Computed properties of AgTaP2 (R-3m)

This crystal was built from AgTaN2 (R-3m; itself made from NaNbN2 by substitution) by replacing N by P.

How was it computed?
VASP relaxed the cell in PBEsol, with PBE PAW potentials (P, Ag, Ta_pv), a 520 eV cutoff, Gaussian smearing of 0.1 eV. A copy was also relaxed with the machine-learned potential PET-OMAD-S.

Computing times, on virtual CPUs of a shared server
Method | k-points | One run
PBEsol (VASP) | 12×12×12 | 3.7 min on 1 CPU
PET-OMAD-S | n/a | under 1 s on 1 CPU
One run is the wall time to compute the 4-atom cell from scratch, at fixed geometry with those k-points, plus any analysis of its bands, orbitals and charges, which differs between methods.

The cell's proportions changed by 31% as it relaxed. A machine-learned potential finds that this structure, once disturbed, distorts and gains at least 91 meV per atom. The density of states is a broadened average over interpolated bands, and can be 20% or more from the value at the Fermi level itself. The formation energy's elemental references include orthorhombic P. The Fermi velocity is from interpolated bands, which at times puts it 10 to 20% too low.

Where are the atoms?
data_AgTaP2
_symmetry_space_group_name_H-M 'R-3m'
_symmetry_Int_Tables_number 166
_cell_length_a 3.141
_cell_length_b 3.141
_cell_length_c 23.189
_cell_angle_alpha 90
_cell_angle_beta 90
_cell_angle_gamma 120
loop_
_atom_site_label
_atom_site_fract_x
_atom_site_fract_y
_atom_site_fract_z
P1 0 0 0.2582
Ag1 0 0 0.5
Ta1 0 0 0

What does the calculation predict?
Formation energy (eV/atom): PBEsol gives −0.164, PET-OMAD-S gives −0.179
Volume per atom (Å³): PBEsol gives 16.51, PET-OMAD-S gives 16.39
Density of states at E_F (states/eV per atom): PBEsol gives 0.34
Mean Fermi velocity (10⁵ m/s): PBEsol gives 4.0

It has no band gap in PBEsol, and the states at the Fermi level are mainly Ta d and P p.

What is known of its stability?
At 0 K, PET-OMAD-S finds almost no stiffness against one strain.